Relaxed structures: Al5N3O3

In Al5N3O3, one O atom in 12 (2-fold site) was replaced by F, P or S. All runs used one cell of 44 atoms, in which the atoms and the lattice relaxed.

Al5N3O3 (Pmm2), relaxed in r2SCAN+D3(BJ):
{"group": "Pmm2", "cell": {"a": 3.053, "b": 9.253, "c": 4.349}, "sites": [["Al", "1a", 0, 0, 0.0008], ["Al", "2g", 0, 0.336, 0.0101], ["Al", "2h", 0.5, 0.1658, 0.505], ["N", "1c", 0.5, 0, 0.2538], ["N", "2g", 0, 0.1698, 0.7507], ["O", "1b", 0, 0.5, 0.84], ["O", "2h", 0.5, 0.3088, 0.2305]]}

F substituting for O (2-fold site) in Al5N3O3 (Pmm2), 1 in 12, relaxed in r2SCAN:
{"group": "Amm2", "cell": {"a": 9.308, "b": 12.262, "c": 8.745}, "sites": [["Al", "2a", 0, 0, 0.0014], ["Al", "2a", 0, 0, 0.5017], ["Al", "4c", 0.3222, 0, 0.4875], ["Al", "4c", 0.3346, 0, 0.9971], ["Al", "4d", 0, 0.2499, 0.5017], ["Al", "8f", 0.1633, 0.1253, 0.2471], ["Al", "8f", 0.1646, 0.1258, 0.7499], ["Al", "8f", 0.3347, 0.2496, 0.9956], ["F", "2b", 0.5, 0, 0.5612], ["N", "4c", 0.1701, 0, 0.126], ["N", "4c", 0.1719, 0, 0.6273], ["N", "4d", 0, 0.1249, 0.3751], ["N", "4d", 0, 0.125, 0.8749], ["N", "8f", 0.1707, 0.2497, 0.6256], ["O", "2b", 0.5, 0, 0.0783], ["O", "4e", 0.5, 0.241, 0.5763], ["O", "8f", 0.309, 0.1246, 0.3841], ["O", "8f", 0.3096, 0.1249, 0.8856]]}

F substituting for O (2-fold site) in Al5N3O3 (Pmm2), 1 in 12, relaxed in PBEsol:
{"group": "Amm2", "cell": {"a": 9.318, "b": 12.283, "c": 8.766}, "sites": [["Al", "2a", 0, 0, 0.0014], ["Al", "2a", 0, 0, 0.5017], ["Al", "4c", 0.3218, 0, 0.4868], ["Al", "4c", 0.3346, 0, 0.9971], ["Al", "4d", 0, 0.2499, 0.5017], ["Al", "8f", 0.1632, 0.1253, 0.2473], ["Al", "8f", 0.1646, 0.1258, 0.7502], ["Al", "8f", 0.3348, 0.2495, 0.9956], ["F", "2b", 0.5, 0, 0.562], ["N", "4c", 0.1702, 0, 0.1259], ["N", "4c", 0.1719, 0, 0.6272], ["N", "4d", 0, 0.1249, 0.3753], ["N", "4d", 0, 0.125, 0.875], ["N", "8f", 0.1707, 0.2497, 0.6254], ["O", "2b", 0.5, 0, 0.0796], ["O", "4e", 0.5, 0.2408, 0.5776], ["O", "8f", 0.3102, 0.1248, 0.3834], ["O", "8f", 0.3107, 0.1248, 0.885]]}

F substituting for O (2-fold site) in Al5N3O3 (Pmm2), 1 in 12, relaxed in r2SCAN+D3(BJ):
{"group": "Amm2", "cell": {"a": 9.269, "b": 12.236, "c": 8.706}, "sites": [["Al", "2a", 0, 0, 0.001], ["Al", "2a", 0, 0, 0.5013], ["Al", "4c", 0.323, 0, 0.4872], ["Al", "4c", 0.3353, 0, 0.9971], ["Al", "4d", 0, 0.2499, 0.5013], ["Al", "8f", 0.1638, 0.1253, 0.247], ["Al", "8f", 0.1652, 0.1258, 0.7498], ["Al", "8f", 0.3354, 0.2496, 0.9955], ["F", "2b", 0.5, 0, 0.5643], ["N", "4c", 0.1703, 0, 0.1257], ["N", "4c", 0.1722, 0, 0.6269], ["N", "4d", 0, 0.1249, 0.3749], ["N", "4d", 0, 0.125, 0.8746], ["N", "8f", 0.1709, 0.2497, 0.6252], ["O", "2b", 0.5, 0, 0.0814], ["O", "4e", 0.5, 0.2408, 0.5792], ["O", "8f", 0.3108, 0.1246, 0.3834], ["O", "8f", 0.3114, 0.1248, 0.885]]}

P substituting for O (2-fold site) in Al5N3O3 (Pmm2), 1 in 12, spin-polarized, relaxed in r2SCAN:
{"group": "Amm2", "cell": {"a": 9.458, "b": 12.236, "c": 8.754}, "sites": [["Al", "2a", 0, 0, 0.4966], ["Al", "2a", 0, 0, 0.9992], ["Al", "4c", 0.3208, 0, 0.4938], ["Al", "4c", 0.3359, 0, 0.9911], ["Al", "4d", 0, 0.249, 0.4985], ["Al", "8f", 0.1617, 0.1246, 0.7481], ["Al", "8f", 0.1628, 0.1253, 0.2442], ["Al", "8f", 0.3328, 0.2485, 0.4938], ["N", "4c", 0.1598, 0, 0.6241], ["N", "4c", 0.1694, 0, 0.1223], ["N", "4d", 0, 0.1251, 0.3695], ["N", "4d", 0, 0.1255, 0.8741], ["N", "8f", 0.1685, 0.2487, 0.6236], ["O", "2b", 0.5, 0, 0.0707], ["O", "4e", 0.5, 0.2461, 0.5659], ["O", "8f", 0.3007, 0.1268, 0.8872], ["O", "8f", 0.3023, 0.1244, 0.3825], ["P", "2b", 0.5, 0, 0.6629]]}

P substituting for O (2-fold site) in Al5N3O3 (Pmm2), 1 in 12, spin-polarized, relaxed in PBEsol:
{"group": "Amm2", "cell": {"a": 9.461, "b": 12.25, "c": 8.772}, "sites": [["Al", "2a", 0, 0, 0.4965], ["Al", "2a", 0, 0, 0.9991], ["Al", "4c", 0.322, 0, 0.4944], ["Al", "4c", 0.3363, 0, 0.9906], ["Al", "4d", 0, 0.249, 0.4985], ["Al", "8f", 0.1619, 0.1246, 0.7479], ["Al", "8f", 0.1628, 0.1251, 0.2439], ["Al", "8f", 0.3328, 0.248, 0.494], ["N", "4c", 0.1601, 0, 0.6239], ["N", "4c", 0.1697, 0, 0.1215], ["N", "4d", 0, 0.125, 0.3693], ["N", "4d", 0, 0.1255, 0.8739], ["N", "8f", 0.1686, 0.2487, 0.6233], ["O", "2b", 0.5, 0, 0.0725], ["O", "4e", 0.5, 0.2449, 0.5679], ["O", "8f", 0.3018, 0.1272, 0.8868], ["O", "8f", 0.3034, 0.1242, 0.3817], ["P", "2b", 0.5, 0, 0.6667]]}

P substituting for O (2-fold site) in Al5N3O3 (Pmm2), 1 in 12, spin-polarized, relaxed in r2SCAN+D3(BJ):
{"group": "Amm2", "cell": {"a": 9.425, "b": 12.21, "c": 8.717}, "sites": [["Al", "2a", 0, 0, 0.4962], ["Al", "2a", 0, 0, 0.9991], ["Al", "4c", 0.3217, 0, 0.4934], ["Al", "4c", 0.3364, 0, 0.9913], ["Al", "4d", 0, 0.249, 0.4983], ["Al", "8f", 0.1621, 0.1246, 0.7478], ["Al", "8f", 0.1632, 0.1253, 0.2439], ["Al", "8f", 0.3333, 0.2484, 0.4939], ["N", "4c", 0.1602, 0, 0.6236], ["N", "4c", 0.1696, 0, 0.122], ["N", "4d", 0, 0.1251, 0.3692], ["N", "4d", 0, 0.1254, 0.8738], ["N", "8f", 0.1686, 0.2486, 0.6233], ["O", "2b", 0.5, 0, 0.0734], ["O", "4e", 0.5, 0.2462, 0.5687], ["O", "8f", 0.3017, 0.1269, 0.887], ["O", "8f", 0.3036, 0.1244, 0.3819], ["P", "2b", 0.5, 0, 0.6646]]}

S substituting for O (2-fold site) in Al5N3O3 (Pmm2), 1 in 12, relaxed in r2SCAN:
{"group": "Amm2", "cell": {"a": 9.415, "b": 12.25, "c": 8.755}, "sites": [["Al", "2a", 0, 0, 0.4971], ["Al", "2a", 0, 0, 0.9995], ["Al", "4c", 0.3218, 0, 0.4935], ["Al", "4c", 0.335, 0, 0.9928], ["Al", "4d", 0, 0.2495, 0.4988], ["Al", "8f", 0.1624, 0.1248, 0.7477], ["Al", "8f", 0.1636, 0.1254, 0.2453], ["Al", "8f", 0.3339, 0.2499, 0.9937], ["N", "4c", 0.1619, 0, 0.6241], ["N", "4c", 0.1692, 0, 0.1239], ["N", "4d", 0, 0.1252, 0.8738], ["N", "4d", 0, 0.1252, 0.3708], ["N", "8f", 0.1688, 0.2491, 0.6238], ["O", "2b", 0.5, 0, 0.0703], ["O", "4e", 0.5, 0.2455, 0.0667], ["O", "8f", 0.3012, 0.1254, 0.8863], ["O", "8f", 0.3042, 0.1245, 0.3837], ["S", "2b", 0.5, 0, 0.6475]]}

S substituting for O (2-fold site) in Al5N3O3 (Pmm2), 1 in 12, relaxed in PBEsol:
{"group": "Amm2", "cell": {"a": 9.426, "b": 12.266, "c": 8.779}, "sites": [["Al", "2a", 0, 0, 0.497], ["Al", "2a", 0, 0, 0.9996], ["Al", "4c", 0.3223, 0, 0.4937], ["Al", "4c", 0.3352, 0, 0.9929], ["Al", "4d", 0, 0.2496, 0.4989], ["Al", "8f", 0.1624, 0.1247, 0.7476], ["Al", "8f", 0.1635, 0.1254, 0.2452], ["Al", "8f", 0.3338, 0.2499, 0.4938], ["N", "4c", 0.162, 0, 0.624], ["N", "4c", 0.1693, 0, 0.1236], ["N", "4d", 0, 0.1252, 0.8737], ["N", "4d", 0, 0.1253, 0.3707], ["N", "8f", 0.1689, 0.2491, 0.6236], ["O", "2b", 0.5, 0, 0.072], ["O", "4e", 0.5, 0.2455, 0.0676], ["O", "8f", 0.3017, 0.1254, 0.886], ["O", "8f", 0.3049, 0.1245, 0.3831], ["S", "2b", 0.5, 0, 0.6495]]}

S substituting for O (2-fold site) in Al5N3O3 (Pmm2), 1 in 12, relaxed in r2SCAN+D3(BJ):
{"group": "Amm2", "cell": {"a": 9.383, "b": 12.223, "c": 8.72}, "sites": [["Al", "2a", 0, 0, 0.4967], ["Al", "2a", 0, 0, 0.9995], ["Al", "4c", 0.3227, 0, 0.4931], ["Al", "4c", 0.3354, 0, 0.9932], ["Al", "4d", 0, 0.2496, 0.4987], ["Al", "8f", 0.1628, 0.1247, 0.7474], ["Al", "8f", 0.164, 0.1255, 0.245], ["Al", "8f", 0.3343, 0.2499, 0.9938], ["N", "4c", 0.1623, 0, 0.6236], ["N", "4c", 0.1693, 0, 0.1238], ["N", "4d", 0, 0.1252, 0.8735], ["N", "4d", 0, 0.1253, 0.3705], ["N", "8f", 0.169, 0.249, 0.6235], ["O", "2b", 0.5, 0, 0.0731], ["O", "4e", 0.5, 0.2452, 0.0692], ["O", "8f", 0.302, 0.1254, 0.8862], ["O", "8f", 0.3055, 0.1246, 0.383], ["S", "2b", 0.5, 0, 0.6491]]}
